Relaxed structures: In2Ga3Sb5

In In2Ga3Sb5, one In atom in 6 (site 2 of 2) was replaced by Mg, Ge or Pb. All runs used one cell of 30 atoms, in which the atoms and the lattice relaxed.

In2Ga3Sb5 (Cm), relaxed in r2SCAN:
{"group": "Cm", "cell": {"a": 7.721, "b": 4.462, "c": 18.445, "beta": 98.0}, "sites": [["Ga", "2a", 0.1015, 0.5, 0.8044], ["Ga", "2a", 0.3, 0.5, 0.4003], ["Ga", "2a", 0.4985, 0.5, 0.9958], ["In", "2a", 0.2003, 0, 0.6008], ["In", "2a", 0.3989, 0, 0.1967], ["Sb", "2a", 0.0532, 0.5, 0.6591], ["Sb", "2a", 0.1486, 0, 0.4459], ["Sb", "2a", 0.2518, 0.5, 0.255], ["Sb", "2a", 0.3472, 0, 0.0418], ["Sb", "2a", 0.4501, 0.5, 0.8502]]}

In2Ga3Sb5 (Cm), relaxed in r2SCAN+SOC:
{"group": "Cm", "cell": {"a": 7.724, "b": 4.462, "c": 18.43, "beta": 98.02}, "sites": [["Ga", "2a", 0.1015, 0.5, 0.8045], ["Ga", "2a", 0.3, 0.5, 0.4003], ["Ga", "2a", 0.4986, 0.5, 0.9959], ["In", "2a", 0.2003, 0, 0.6008], ["In", "2a", 0.3989, 0, 0.1967], ["Sb", "2a", 0.0531, 0.5, 0.6591], ["Sb", "2a", 0.1486, 0, 0.4459], ["Sb", "2a", 0.2517, 0.5, 0.2549], ["Sb", "2a", 0.3472, 0, 0.0417], ["Sb", "2a", 0.4501, 0.5, 0.8503]]}

Mg substituting for In (site 2 of 2) in In2Ga3Sb5 (Cm), 1 in 6, relaxed in r2SCAN:
30
Lattice="-6.662 -3.8463 -0.0279 6.6674 -3.8556 0.0139 2.2779 1.3151 18.2306" pbc="T T T"
Ga -2.221 -3.85 0.075
Ga 2.222 -3.853 0.081
Ga -0.002 -0.002 0.081
Sb -2.207 -3.843 2.728
Sb 2.221 -3.847 2.736
Sb 0.003 -0.006 2.736
Ga 0.003 -5.153 3.584
Ga 4.43 -5.129 3.598
Ga 2.232 -1.279 3.593
Sb 0.029 -5.054 6.211
Sb -2.138 -1.3 6.211
Sb 2.197 -1.3 6.225
In 2.241 -6.408 7.199
In 4.462 -2.564 7.213
Mg 0.019 -2.558 7.329
Sb 2.261 -6.399 10.062
Sb 4.481 -2.551 10.075
Sb 0.04 -2.545 10.104
Ga -2.18 -3.827 10.899
Ga 2.244 -3.83 10.919
Ga 0.03 0.006 10.919
Sb -2.173 -3.823 13.561
Sb 2.288 -3.826 13.579
Sb 6.722 -3.813 13.593
In 0.051 -5.099 14.624
In -2.166 -1.259 14.624
In 2.264 -1.261 14.637
Sb 0.064 -5.097 17.454
Sb 2.281 -1.251 17.465
Sb -2.158 -1.249 17.454

Mg substituting for In (site 2 of 2) in In2Ga3Sb5 (Cm), 1 in 6, relaxed in PBE:
30
Lattice="-6.752 -3.8983 -0.0388 6.7629 -3.9171 0.0194 2.3305 1.3455 18.4447" pbc="T T T"
Ga -2.256 -3.91 0.067
Ga 2.249 -3.916 0.078
Ga -0.009 -0.005 0.078
Sb -2.233 -3.897 2.758
Sb 2.255 -3.904 2.77
Sb 0.004 -0.005 2.77
Ga 0.005 -5.231 3.622
Ga 4.494 -5.208 3.642
Ga 2.263 -1.301 3.635
Sb 0.052 -5.113 6.288
Sb -2.144 -1.31 6.288
Sb 2.245 -1.311 6.307
In 2.29 -6.495 7.278
In 4.541 -2.597 7.298
Mg 0.035 -2.587 7.42
Sb 2.314 -6.484 10.176
Sb 0.06 -2.573 10.223
Sb 4.562 -2.582 10.195
Ga -2.195 -3.874 11.006
Ga 2.294 -3.88 11.034
Ga 0.045 0.016 11.034
Sb -2.183 -3.868 13.708
Sb 2.34 -3.874 13.734
Sb 6.836 -3.864 13.753
In 0.065 -5.167 14.791
In -2.185 -1.271 14.791
In 2.306 -1.276 14.811
Sb 0.086 -5.162 17.654
Sb -2.169 -1.255 17.654
Sb 2.332 -1.261 17.673

Ge substituting for In (site 2 of 2) in In2Ga3Sb5 (Cm), 1 in 6, relaxed in r2SCAN:
30
Lattice="-6.7045 -3.8709 0.0042 6.7025 -3.8673 -0.0021 2.2264 1.2854 18.0783" pbc="T T T"
Ga -2.242 -3.873 0.07
Ga 2.239 -3.874 0.078
Ga 6.701 -3.86 0.076
Sb -2.248 -3.877 2.742
Sb 2.248 -3.878 2.748
Sb 6.701 -3.85 2.746
Ga -0.002 -5.125 3.528
Ga -2.206 -1.307 3.528
Ga 2.208 -1.304 3.521
Sb -0.005 -5.073 6.206
Sb -2.162 -1.337 6.206
Sb 2.155 -1.335 6.2
In -4.472 -2.583 7.241
Ge -0.002 -2.58 7.197
In 4.465 -2.579 7.237
Sb -0.008 -2.584 9.937
Sb 2.226 -6.451 10.042
Sb 4.462 -2.583 10.04
Ga -2.241 -3.873 10.806
Ga 2.226 -3.869 10.803
Ga -0.004 -0.006 10.803
Sb -2.229 -3.866 13.458
Sb 2.212 -3.862 13.454
Sb -0.005 -0.022 13.454
In -0.007 -5.175 14.502
In 4.451 -5.154 14.5
In 2.239 -1.286 14.514
Sb -0.012 -5.168 17.331
Sb 4.454 -5.162 17.329
Sb 2.229 -1.292 17.347

Ge substituting for In (site 2 of 2) in In2Ga3Sb5 (Cm), 1 in 6, relaxed in PBE:
30
Lattice="-6.7932 -3.9221 0.0046 6.7908 -3.9179 -0.0023 2.2551 1.302 18.2786" pbc="T T T"
Ga -2.272 -3.925 0.062
Ga 2.27 -3.925 0.073
Ga 6.79 -3.909 0.071
Sb -2.28 -3.929 2.771
Sb 2.279 -3.93 2.779
Sb 6.789 -3.899 2.777
Ga -0.002 -5.19 3.566
Ga -2.233 -1.326 3.566
Ga 2.236 -1.322 3.557
Sb -0.006 -5.14 6.281
Sb -2.192 -1.355 6.281
Sb 2.183 -1.352 6.275
In -4.532 -2.617 7.326
Ge -0.003 -2.615 7.274
In 4.524 -2.613 7.322
Sb -0.009 -2.618 10.039
Sb 2.254 -6.535 10.158
Sb 4.521 -2.617 10.156
Ga -2.272 -3.924 10.924
Ga 2.255 -3.92 10.921
Ga -0.004 -0.006 10.921
Sb -2.258 -3.917 13.611
Sb 2.238 -3.911 13.606
Sb -0.006 -0.025 13.606
In -0.008 -5.245 14.661
In 4.508 -5.222 14.658
In 2.269 -1.303 14.677
Sb -0.013 -5.238 17.522
Sb 4.511 -5.23 17.52
Sb 2.259 -1.309 17.543

Pb substituting for In (site 2 of 2) in In2Ga3Sb5 (Cm), 1 in 6, relaxed in r2SCAN:
30
Lattice="-6.7409 -3.8919 0.0023 6.7401 -3.8905 -0.0011 2.2423 1.2946 18.2336" pbc="T T T"
Ga -2.244 -3.89 0.057
Ga 2.242 -3.89 0.05
Ga -0.001 -0.004 0.05
Sb -2.243 -3.889 2.728
Sb 2.241 -3.89 2.723
Sb -0.002 -0.005 2.723
Ga 0 -5.191 3.497
Ga 4.491 -5.186 3.496
Ga 2.248 -1.296 3.491
Sb -0.002 -5.271 6.169
Sb 4.421 -5.148 6.168
Sb 2.313 -1.259 6.165
In -4.495 -2.597 7.309
Pb -0.002 -2.595 7.294
In 4.491 -2.593 7.307
Sb -4.497 -2.598 10.136
Sb 4.489 -2.594 10.134
Sb -0.002 -2.595 10.254
Ga -2.269 -3.904 10.96
Ga 2.265 -3.906 10.958
Ga 6.736 -3.867 10.956
Sb -2.251 -3.894 13.614
Sb 2.247 -3.897 13.611
Sb 6.735 -3.887 13.61
In 2.241 -1.3 14.64
In -0.002 -5.186 14.653
In -2.246 -1.3 14.653
Sb -0.007 -5.19 17.484
Sb -2.252 -1.302 17.484
Sb 2.24 -1.301 17.47

Pb substituting for In (site 2 of 2) in In2Ga3Sb5 (Cm), 1 in 6, relaxed in PBE:
30
Lattice="-6.8276 -3.9419 0.0031 6.8256 -3.9385 -0.0016 2.2695 1.3103 18.4468" pbc="T T T"
Ga 2.271 -3.939 0.049
Ga -0.001 -0.003 0.049
Ga -2.274 -3.939 0.055
Sb -2.273 -3.939 2.761
Sb 2.271 -3.94 2.757
Sb -0.002 -0.003 2.757
Ga -0.001 -5.254 3.539
Ga -2.276 -1.313 3.539
Ga 2.276 -1.313 3.531
Sb -0.003 -5.341 6.245
Sb 4.473 -5.21 6.243
Sb 2.345 -1.273 6.239
In -4.553 -2.631 7.402
Pb -0.002 -2.628 7.368
In 4.548 -2.625 7.399
Sb -4.556 -2.632 10.261
Sb 4.545 -2.628 10.258
Sb -0.004 -2.629 10.36
Ga -2.298 -3.953 11.088
Ga 2.29 -3.954 11.085
Ga 6.821 -3.918 11.083
Sb -2.28 -3.943 13.776
Sb 2.272 -3.946 13.772
Sb 6.819 -3.938 13.771
In -0.004 -5.254 14.822
In -2.278 -1.316 14.822
In 2.27 -1.316 14.812
Sb -0.01 -5.257 17.687
Sb -2.283 -1.32 17.687
Sb 2.267 -1.317 17.675

Pb substituting for In (site 2 of 2) in In2Ga3Sb5 (Cm), 1 in 6, relaxed in r2SCAN+SOC:
30
Lattice="-6.7399 -3.8913 0.0019 6.739 -3.8897 -0.001 2.2427 1.2948 18.2268" pbc="T T T"
Ga -2.244 -3.889 0.057
Ga 2.242 -3.89 0.05
Ga -0.002 -0.004 0.05
Sb -2.243 -3.888 2.727
Sb 2.242 -3.89 2.723
Sb -0.001 -0.004 2.723
Ga 0 -5.188 3.496
Ga 4.492 -5.186 3.495
Ga 2.246 -1.297 3.491
Sb -0.002 -5.267 6.168
Sb 4.423 -5.148 6.167
Sb 2.311 -1.259 6.164
In -4.494 -2.596 7.307
Pb -0.001 -2.594 7.29
In 4.491 -2.593 7.305
Sb -4.496 -2.597 10.133
Sb 4.489 -2.594 10.131
Sb -0.002 -2.594 10.244
Ga -2.267 -3.902 10.954
Ga 2.264 -3.905 10.952
Ga 6.736 -3.867 10.951
Sb -2.25 -3.892 13.609
Sb 2.247 -3.896 13.606
Sb 6.734 -3.886 13.605
In -0.002 -5.185 14.646
In -2.245 -1.299 14.646
In 2.241 -1.3 14.636
Sb -0.007 -5.189 17.478
Sb -2.251 -1.302 17.478
Sb 2.24 -1.3 17.465
